Computed properties of Sc2InAl3N6 (Cm)

The starting structure is that of ScN (Fm-3m), with 1/2 of the Sc replaced by Al and 1/6 of the Sc replaced by In in one ordered arrangement.

LDA: plane-wave DFT (VASP), gave the structure
PET-MAD-S 1.6: machine-learned potential, relaxed for itself
PBE: plane-wave DFT (GPAW), at the LDA geometry

Computing times, on virtual CPUs of a shared server
Method | k-points | One run
LDA (VASP) | 9×5×9 | not given
PBE (GPAW) | 9×5×9 | 23 min on 8 CPUs
PET-MAD-S 1.6 | n/a | under 1 s on 1 CPU
One run is the wall time to compute the 12-atom cell from scratch, at fixed geometry with those k-points, plus any analysis of its bands, orbitals and charges, which differs between methods.

Monoclinic, Cm (No. 8), with a = 13.166 Å, b = 3.055 Å, c = 6.064 Å, β = 102.8°
N 2a (0.1700, 0, 0.585), 2a (0.8233, 0, 0.391), 2a (0.5055, 0, 0.247), 2a (0.1720, 0, 0.085), 2a (0.8270, 0, 0.926), 2a (0.5077, 0, 0.765)
Al 2a (0.6685, 0, 0.839), 2a (0.6686, 0, 0.330), 2a (0.3243, 0, 0.158)
Sc 2a (0.0026, 0, 0.008), 2a (0.3307, 0, 0.664)
In 2a (0.9997, 0, 0.501)

Sc has 6 N at 2.06 to 2.27 Å; Al has 6 N at 1.96 to 2.33 Å; In has 6 N at 2.18 to 2.27 Å.

Property | Method and value
Band gap (eV) | LDA gives 1.45, PBE gives 1.58
Formation energy (eV/atom) | LDA gives −1.441, PET-MAD-S 1.6 gives −1.341
Volume per atom (Å³) | LDA gives 9.91, PET-MAD-S 1.6 gives 10.11
Bulk modulus (GPa) | PET-MAD-S 1.6 gives 206
Harmonic-mean electron mass (m_e) | LDA gives 0.503

In LDA the gap is indirect; the valence edge is mainly N p; the conduction edge is mainly Sc d.

At 0 K, PET-MAD-S 1.6 finds no imaginary vibration in a supercell of 24 atoms.